Orthorhombic MgFe5O8 from first principles

The starting structure is that of Fe5ZnO8 (F-43m), with Zn replaced by Mg.

VASP relaxed the atoms and the lattice in PBE+U, with PBE PAW potentials (O, Mg, Fe_pv), a 520 eV cutoff, Gaussian smearing of 0.05 eV, U = 5.3 eV on Fe d and 5×5×5 k-points along the computed cell's own vectors. r2SCAN was run once at that geometry, with no U, from the same starting spins. The spins are collinear and spin–orbit coupling is left out, so no moment has an orbital part. An atom's moment is the part within a sphere round it, so the atoms' moments needn't add up to the cell's. In a test, such moments on V to Ni lay typically 0.2 to 0.4 μB from measured ordered moments. In a test, a search of spin orders like the one below ended with antiparallel spins for three in four known antiferromagnets, and with parallel ones for seven in eight ferromagnets.

Computing times, on virtual CPUs of a shared Intel Xeon server
Method | k-points | Work | Runs | Total CPU time
PBE+U (VASP) | 5×5×5 | 1 cell of 14 atoms, relaxed | 8 | 2.9 h
r2SCAN (VASP) | 5×5×5 | 1 cell of 14 atoms, fixed geometry | 1 | 45 min
A total includes any relaxation, mostly from another method's geometry, and further runs for band edges, spin states, other properties or references, whose cells and meshes can differ.

The relaxed crystal lies within 0.1 Å of the higher symmetry F-43m. In a test of crystals so near a higher symmetry, about one in twenty had stopped over 1 meV per atom short of its minimum. The PBE+U formation energy is against the pure elements, each relaxed by the same method but with no U on Fe. It includes the fitted corrections of Wang et al. (2021) that the Materials Project uses: −0.687 eV for each O and −2.256 eV for each Fe. In a test on known compounds, such values lay typically 0.05 eV per atom from measured enthalpies, and over 0.18 in one case of ten. It doesn't show whether the crystal is stable against other compounds.

Net spin moment of the 14-atom cell: PBE+U gives 4.00 μB, r2SCAN gives 4.39 μB
Formation energy: PBE+U gives −1.886 eV/atom
Volume: PBE+U gives 11.25 Å³ per atom

In PBE+U the state given has antiparallel spins that don't cancel, and a gap at the computed k-points. Its spins started with sizes of 5 μB on Fe. The crystal was first relaxed from a start with parallel spins, and two other patterns of signs were then tried at that geometry. The lower lay 175 meV per atom of Fe below the first state, so it was relaxed in its turn and is the one given. The first had parallel spins, with a net moment of 24.00 μB for this cell. An order that wasn't tried may lie lower. The relaxation kept the symmetry of the atoms and their starting spins. Any distortions of under 0.02 Å were then averaged out. The crystal started in the space group F-43m and ended in Imm2. That change may belong to this one state at 0 K, and need not be seen in a sample.

The crystal is orthorhombic (Imm2). Its 14-atom cell in POSCAR format:
MgFe5O8
1.0
-0.0015 4.2957 4.2669
4.2957 -0.0015 4.2669
4.2942 4.2942 0
O Mg Fe
8 1 5
Direct
0.3386 0.8897 0.8858
0.8855 0.8855 0.8893
0.8897 0.3386 0.8858
0.8855 0.8855 0.3398
0.3655 0.3655 0.9058
0.3636 0.9058 0.3653
0.3655 0.3655 0.3632
0.9058 0.3636 0.3653
0.4999 0.4999 0.5001
0.7483 0.7483 0.7517
0.1258 0.1258 0.6219
0.1258 0.1258 0.1264
0.1253 0.6252 0.1247
0.6252 0.1253 0.1247

Spin moments in μB, in the same order of atoms:
PBE+U: 0.10 −0.06 0.10 −0.06 −0.08 0.09 −0.08 0.09 0.00 3.72 4.30 4.30 −4.29 −4.29
r2SCAN: 0.17 0.01 0.17 0.01 −0.10 0.10 −0.10 0.10 0.00 3.84 4.07 4.07 −4.05 −4.05